Magnetic moments of Li2NiFeF7 (Imma)

The starting structure is that of Na2NiGaF7 (Imma), with Ga replaced by Fe, and Na replaced by Li.

Method
VASP relaxed the atoms and the lattice in PBE+U, with PBE PAW potentials (Li_sv, F, Fe_pv, Ni_pv), a 520 eV cutoff, Gaussian smearing of 0.05 eV, U = 5.3 eV on Fe d, U = 6.2 eV on Ni d and 4×4×4 k-points along the computed cell's own vectors. r2SCAN was run once at that geometry, with no U, from the same starting spins. The spins are collinear and spin–orbit coupling is left out, so no moment has an orbital part. An atom's moment is the part within a sphere round it, so the atoms' moments needn't add up to the cell's. In a test, such moments on V to Ni lay typically 0.2 to 0.4 μB from measured ordered moments. In a test, a search of spin orders like the one below ended with antiparallel spins for three in four known antiferromagnets, and with parallel ones for seven in eight ferromagnets.

Computing times, on virtual CPUs of a shared server
Method | k-points | Work | Runs | Total CPU time
PBE+U (VASP) | 4×4×4 | 1 cell of 22 atoms, relaxed | 12 | 11 h
r2SCAN (VASP) | 4×4×4 | 1 cell of 22 atoms, fixed geometry | 1 | 1.7 h
A total includes any relaxation, mostly from another method's geometry, and further runs for band edges, spin states, other properties or references, whose cells and meshes can differ.

A machine-learned potential finds that the relaxed structure, once disturbed, distorts and gains about 54 meV per atom or more. The PBE+U formation energy is against the pure elements, each relaxed by the same method but with no U on Fe or Ni. It includes the fitted corrections of Wang et al. (2021) that the Materials Project uses: −0.462 eV for each F, −2.256 eV for each Fe and −2.541 eV for each Ni. In a test on known compounds, such values lay typically 0.05 eV per atom from measured enthalpies, and over 0.18 in one case of ten. It doesn't show whether the crystal is stable against other compounds.

Results
Property | Method and value
Net spin moment of the 22-atom cell | PBE+U gives 6.00 μB, r2SCAN gives 6.00 μB
Formation energy | PBE+U gives −2.707 eV/atom
Volume | PBE+U gives 11.99 Å³ per atom

In PBE+U the state given has antiparallel spins that don't cancel, and a gap at the computed k-points. Its spins started with sizes of 5 μB on Fe and 3 μB on Ni. The crystal was first relaxed from a start with parallel spins, and two other patterns of signs were then tried at that geometry. The lower lay 26 meV per atom of Fe or Ni below the first state, so it was relaxed in its turn and is the one given. The first had parallel spins, with a net moment of 14.00 μB for this cell. An order that wasn't tried may lie lower. The relaxation kept the symmetry of the atoms and their starting spins. Any distortions of under 0.02 Å were then averaged out.

Structure
The crystal is orthorhombic (Imma). Its 22-atom cell in POSCAR format:
Li2NiFeF7
1.0
-3.6579 5.1791 3.482
3.6579 -5.1791 3.482
3.6579 5.1791 -3.482
Li F Fe Ni
4 14 2 2
Direct
0.5 0 0
0 0 0
0.5 0.5 0.5
0.5 0 0.5
0.1033 0.8533 0.25
0.664 0.2392 0.4248
0.0804 0.2597 0.4227
0.6631 0.7403 0.3208
0.3144 0.2392 0.0752
0.3369 0.6577 0.0773
0.0804 0.6577 0.8208
0.6631 0.3423 0.9227
0.8967 0.1467 0.75
0.9196 0.3423 0.1792
0.336 0.7608 0.5752
0.9196 0.7403 0.5773
0.3369 0.2597 0.6792
0.6856 0.7608 0.9248
0 0.5 0.5
0.5 0.5 0
0 0 0.5
0 0.5 0

Spin moments in μB, in the same order of atoms:
PBE+U: 0.00 0.00 0.00 0.00 −0.04 0.08 0.05 0.05 0.08 0.05 0.05 0.05 −0.04 0.05 0.08 0.05 0.05 0.08 4.42 4.42 −1.83 −1.83
r2SCAN: 0.00 0.00 0.00 0.00 −0.07 0.09 0.06 0.06 0.09 0.06 0.06 0.06 −0.07 0.06 0.09 0.06 0.06 0.09 4.27 4.27 −1.72 −1.72